Relaxed structures: HgZn2SSe2

In HgZn2SSe2, one Hg atom in 4 was replaced by Li, Al or Ga. All runs used one cell of 24 atoms, in which the atoms and the lattice relaxed.

Li substituting for Hg in HgZn2SSe2 (P3m1), 1 in 4, spin-polarized, relaxed in r2SCAN:
{"group": "P3m1", "cell": {"a": 7.948, "c": 10.079}, "sites": [["Hg", "3d", 0.5074, 0.0148, 0.6604], ["Li", "1a", 0, 0, 0.6481], ["S", "1c", "2/3", "1/3", 0.0833], ["S", "3d", 0.1669, 0.3337, 0.0857], ["Se", "1a", 0, 0, 0.4052], ["Se", "1b", "1/3", "2/3", 0.7753], ["Se", "3d", 0.0006, 0.5003, 0.3995], ["Se", "3d", 0.3062, 0.1531, 0.7734], ["Zn", "1b", "1/3", "2/3", 0.0194], ["Zn", "1c", "2/3", "1/3", 0.3155], ["Zn", "3d", 0.1629, 0.3257, 0.3171], ["Zn", "3d", 0.3337, 0.1668, 0.015]]}

Li substituting for Hg in HgZn2SSe2 (P3m1), 1 in 4, spin-polarized, relaxed in PBEsol:
{"group": "P3m1", "cell": {"a": 7.891, "c": 10.015}, "sites": [["Hg", "3d", 0.508, 0.016, 0.6621], ["Li", "1a", 0, 0, 0.6446], ["S", "1c", "2/3", "1/3", 0.083], ["S", "3d", 0.1671, 0.3342, 0.0853], ["Se", "1a", 0, 0, 0.4033], ["Se", "1b", "1/3", "2/3", 0.7741], ["Se", "3d", 0.0004, 0.5002, 0.4008], ["Se", "3d", 0.3029, 0.1515, 0.7735], ["Zn", "1b", "1/3", "2/3", 0.0183], ["Zn", "1c", "2/3", "1/3", 0.3154], ["Zn", "3d", 0.1636, 0.3271, 0.3167], ["Zn", "3d", 0.3336, 0.1668, 0.0154]]}

Al substituting for Hg in HgZn2SSe2 (P3m1), 1 in 4, relaxed in r2SCAN:
{"group": "P3m1", "cell": {"a": 8.03, "c": 10.091}, "sites": [["Al", "1a", 0, 0, 0.6792], ["Hg", "3d", 0.0151, 0.5076, 0.6497], ["S", "1c", "2/3", "1/3", 0.069], ["S", "3d", 0.1635, 0.3271, 0.09], ["Se", "1a", 0, 0, 0.4303], ["Se", "1b", "1/3", "2/3", 0.7908], ["Se", "3d", 0.317, 0.1585, 0.767], ["Se", "3d", 0.5018, 0.0037, 0.3897], ["Zn", "1b", "1/3", "2/3", 0.0322], ["Zn", "1c", "2/3", "1/3", 0.3016], ["Zn", "3d", 0.1639, 0.3279, 0.3213], ["Zn", "3d", 0.3271, 0.1635, 0.0144]]}

Al substituting for Hg in HgZn2SSe2 (P3m1), 1 in 4, relaxed in PBEsol:
{"group": "P3m1", "cell": {"a": 7.983, "c": 10.016}, "sites": [["Al", "1a", 0, 0, 0.6772], ["Hg", "3d", 0.0126, 0.5063, 0.6507], ["S", "1c", "2/3", "1/3", 0.0699], ["S", "3d", 0.164, 0.3281, 0.089], ["Se", "1a", 0, 0, 0.4272], ["Se", "1b", "1/3", "2/3", 0.788], ["Se", "3d", 0.3187, 0.1594, 0.7674], ["Se", "3d", 0.5017, 0.0034, 0.391], ["Zn", "1b", "1/3", "2/3", 0.0311], ["Zn", "1c", "2/3", "1/3", 0.3029], ["Zn", "3d", 0.1641, 0.3282, 0.3209], ["Zn", "3d", 0.3275, 0.1638, 0.0156]]}

Ga substituting for Hg in HgZn2SSe2 (P3m1), 1 in 4, relaxed in r2SCAN:
{"group": "P3m1", "cell": {"a": 8.042, "c": 10.091}, "sites": [["Ga", "1a", 0, 0, 0.678], ["Hg", "3d", 0.0102, 0.5051, 0.6507], ["S", "1c", "2/3", "1/3", 0.074], ["S", "3d", 0.1645, 0.329, 0.0881], ["Se", "1a", 0, 0, 0.4225], ["Se", "1b", "1/3", "2/3", 0.7851], ["Se", "3d", 0.321, 0.1605, 0.7692], ["Se", "3d", 0.501, 0.002, 0.3915], ["Zn", "1b", "1/3", "2/3", 0.0276], ["Zn", "1c", "2/3", "1/3", 0.3066], ["Zn", "3d", 0.1636, 0.3271, 0.3196], ["Zn", "3d", 0.3292, 0.1646, 0.0163]]}

Ga substituting for Hg in HgZn2SSe2 (P3m1), 1 in 4, relaxed in PBEsol:
{"group": "P3m1", "cell": {"a": 7.997, "c": 10.011}, "sites": [["Ga", "1a", 0, 0, 0.6755], ["Hg", "3d", 0.0086, 0.5043, 0.6519], ["S", "1c", "2/3", "1/3", 0.0743], ["S", "3d", 0.1648, 0.3297, 0.0871], ["Se", "1a", 0, 0, 0.4199], ["Se", "1b", "1/3", "2/3", 0.7833], ["Se", "3d", 0.3221, 0.161, 0.7693], ["Se", "3d", 0.5009, 0.0019, 0.3927], ["Zn", "1b", "1/3", "2/3", 0.0272], ["Zn", "1c", "2/3", "1/3", 0.3075], ["Zn", "3d", 0.1639, 0.3279, 0.3193], ["Zn", "3d", 0.3295, 0.1648, 0.0171]]}
